Relaxed structures: LaRh2

Films of LaRh2 with (10-10) faces were cut to different thicknesses. Each has the bulk's composition, and bare surfaces. The in-plane lattice was held at the bulk's, and all atoms relaxed.

LaRh2 (P63/mmc), relaxed in r2SCAN:
{"group": "P6_3/mmc", "cell": {"a": 5.402, "c": 8.91}, "sites": [["La", "4f", "1/3", "2/3", 0.0702], ["Rh", "2a", 0, 0, 0], ["Rh", "6h", 0.167, 0.3339, 0.75]]}

LaRh2 (P63/mmc), relaxed in PBEsol:
{"group": "P6_3/mmc", "cell": {"a": 5.355, "c": 8.803}, "sites": [["La", "4f", "1/3", "2/3", 0.0701], ["Rh", "2a", 0, 0, 0], ["Rh", "6h", 0.1674, 0.3348, 0.75]]}

The (10-10) surface of LaRh2 (P63/mmc), 4.6 Å film, relaxed in r2SCAN:
12
Lattice="5.4022 0 0 0 8.9096 0 0 0 16.1038" pbc="T T F"
La 0 0.341 6.373
Rh 2.701 2.227 6.421
La 0 4.114 6.373
Rh 1.301 6.682 7.561
Rh 4.101 6.682 7.561
Rh 2.701 0 8.052
Rh 2.701 4.455 8.052
Rh 1.301 2.227 8.543
Rh 4.101 2.227 8.543
La 0 4.795 9.73
Rh 2.701 6.682 9.683
La 0 8.569 9.73

The (10-10) surface of LaRh2 (P63/mmc), 4.6 Å film, relaxed in PBEsol:
12
Lattice="5.3552 0 0 0 8.803 0 0 0 16.1038" pbc="T T F"
La 0 0.353 6.394
La 0 4.049 6.394
Rh 2.678 2.201 6.45
Rh 1.285 6.602 7.535
Rh 4.07 6.602 7.535
Rh 2.678 0 8.052
Rh 2.678 4.401 8.052
Rh 1.285 2.201 8.569
Rh 4.07 2.201 8.569
La 0 4.754 9.71
Rh 2.678 6.602 9.653
La 0 8.45 9.71

The (10-10) surface of LaRh2 (P63/mmc), 9.3 Å film, relaxed in r2SCAN:
24
Lattice="5.4022 0 0 0 8.9096 0 0 0 20.74" pbc="T T F"
La 0 0.349 6.444
La 0 4.106 6.444
Rh 2.701 2.227 6.489
Rh 1.367 6.682 7.413
Rh 4.036 6.682 7.413
Rh 2.701 -0.001 7.969
Rh 2.701 4.456 7.969
Rh 1.351 2.227 8.702
Rh 4.051 2.227 8.702
La 0 5.075 9.661
Rh 2.701 6.682 9.709
La 0 8.289 9.661
Rh 0 2.227 11.031
La 2.701 0.621 11.079
La 2.701 3.834 11.079
Rh 1.35 6.682 12.038
Rh 4.052 6.682 12.038
Rh 0 0.001 12.771
Rh 0 4.454 12.771
Rh 1.334 2.227 13.327
Rh 4.068 2.227 13.327
La 2.701 4.803 14.296
Rh 0 6.682 14.251
La 2.701 8.561 14.296

The (10-10) surface of LaRh2 (P63/mmc), 9.3 Å film, relaxed in PBEsol:
24
Lattice="5.3552 0 0 0 8.803 0 0 0 20.74" pbc="T T F"
La 0 0.36 6.492
Rh 2.678 2.201 6.523
La 0 4.041 6.492
Rh 1.341 6.602 7.421
Rh 4.014 6.602 7.421
Rh 2.678 0 7.998
Rh 2.678 4.402 7.998
Rh 1.329 2.201 8.732
Rh 4.026 2.201 8.732
La 0 5.014 9.672
Rh 2.678 6.602 9.693
La 0 8.19 9.672
Rh 0 2.201 11.047
La 2.678 0.613 11.068
La 2.678 3.789 11.068
Rh 1.348 6.602 12.008
Rh 4.007 6.602 12.008
Rh 0 0 12.742
Rh 0 4.401 12.742
Rh 1.336 2.201 13.319
Rh 4.019 2.201 13.319
La 2.678 4.762 14.248
Rh 0 6.602 14.217
La 2.678 8.443 14.248

The (10-10) surface of LaRh2 (P63/mmc), 13.9 Å film, relaxed in r2SCAN:
36
Lattice="5.4022 0 0 0 8.9096 0 0 0 25.3763" pbc="T T F"
La 0 0.353 6.409
La 0 4.102 6.409
Rh 2.701 2.227 6.489
Rh 1.356 6.682 7.363
Rh 4.046 6.682 7.363
Rh 2.701 0.002 7.947
Rh 2.701 4.452 7.947
Rh 1.341 2.227 8.703
Rh 4.061 2.227 8.703
La 0 5.07 9.621
Rh 2.701 6.682 9.632
La 0 8.295 9.621
La 2.701 0.634 11.114
Rh 0 2.227 11.058
La 2.701 3.821 11.114
Rh 1.347 6.682 11.949
Rh 4.055 6.682 11.949
Rh 0 0 12.688
Rh 0 4.455 12.688
Rh 1.347 2.227 13.427
Rh 4.055 2.227 13.427
La 2.701 5.089 14.262
Rh 0 6.682 14.318
La 2.701 8.276 14.262
Rh 2.701 2.227 15.745
La 0 0.615 15.755
La 0 3.84 15.755
Rh 1.341 6.682 16.674
Rh 4.061 6.682 16.674
Rh 2.701 4.457 17.43
Rh 2.701 8.907 17.43
Rh 1.356 2.227 18.013
Rh 4.046 2.227 18.013
Rh 2.701 6.682 18.887
La 0 4.808 18.968
La 0 8.557 18.968

The (10-10) surface of LaRh2 (P63/mmc), 13.9 Å film, relaxed in PBEsol:
36
Lattice="5.3552 0 0 0 8.803 0 0 0 25.3763" pbc="T T F"
La 0 0.366 6.48
Rh 2.678 2.201 6.538
La 0 4.035 6.48
Rh 1.334 6.602 7.395
Rh 4.021 6.602 7.395
Rh 2.678 0.002 7.999
Rh 2.678 4.399 7.999
Rh 1.324 2.201 8.748
Rh 4.031 2.201 8.748
Rh 2.678 6.602 9.646
La 0 5.009 9.655
La 0 8.195 9.655
La 2.678 0.625 11.128
Rh 0 2.201 11.077
La 2.678 3.777 11.128
Rh 1.342 6.602 11.946
Rh 4.013 6.602 11.946
Rh 0 0 12.688
Rh 0 4.401 12.688
Rh 1.342 2.201 13.43
Rh 4.013 2.201 13.43
La 2.678 5.026 14.248
La 2.678 8.178 14.248
Rh 0 6.602 14.299
La 0 0.608 15.722
Rh 2.678 2.201 15.73
La 0 3.794 15.722
Rh 1.324 6.602 16.628
Rh 4.031 6.602 16.628
Rh 2.678 4.404 17.378
Rh 2.678 8.801 17.378
Rh 1.334 2.201 17.981
Rh 4.021 2.201 17.981
Rh 2.678 6.602 18.838
La 0 4.768 18.897
La 0 8.437 18.897
